K4Cl3Br (Pmmm)

K4Cl3Br was built from Cs4Cl3Br (Pmmm; itself made from CsCl by substitution) by replacing Cs by K.

The geometry is from LDA (VASP, 450 eV cutoff) under symmetry constraints. Single-point runs followed with the hybrid HSE06@PBE (GPAW) and r2SCAN (VASP). Values from the machine-learned potential MACE-MPA-0 follow a separate relaxation.

Computing times, on virtual CPUs of a shared server
Method | k-points | One run
LDA (VASP) | 7×5×3 | not given
r2SCAN (VASP) | 7×5×3 | not given
HSE06@PBE (GPAW) | 4×3×1 | 96 s on 2 CPUs
MACE-MPA-0 | n/a | under 1 s on 1 CPU
One run is the wall time to compute the 8-atom cell from scratch, at fixed geometry with those k-points, plus any analysis of its bands, orbitals and charges, which differs between methods.

The formation energy's elemental references include the Br2 molecule.

The crystal is orthorhombic (Pmmm). Its primitive cell in extended XYZ format, in Å:
8
Lattice="3.6956 0 0 0 5.2358 0 0 0 10.4134" pbc="T T T"
Cl 1.848 2.618 7.767
Cl 1.848 0 5.207
Cl 1.848 2.618 2.647
Br 1.848 0 0
K 0 0 7.722
K 0 2.618 5.207
K 0 0 2.691
K 0 2.618 0

At 0 K, MACE-MPA-0 finds no imaginary vibration in a supercell of 64 atoms.

Property | Method and value
Band gap (eV) | LDA gives 4.44, HSE06@PBE gives 6.02, r2SCAN gives 5.65
Formation energy (eV/atom) | LDA gives −2.056, MACE-MPA-0 gives −1.937
Volume per atom (Å³) | LDA gives 25.19, MACE-MPA-0 gives 29.27
Bulk modulus (GPa) | MACE-MPA-0 gives 18
Harmonic-mean electron mass (m_e) | LDA gives 0.353
Harmonic-mean hole mass (m_e) | LDA gives 0.91

In LDA the gap is direct; the valence edge is mainly Br p; the conduction edge is mainly K s and Cl s.

A sample of this composition has been made, with a cell that fits Fm-3m (Cordero-Borboa et al., 2005).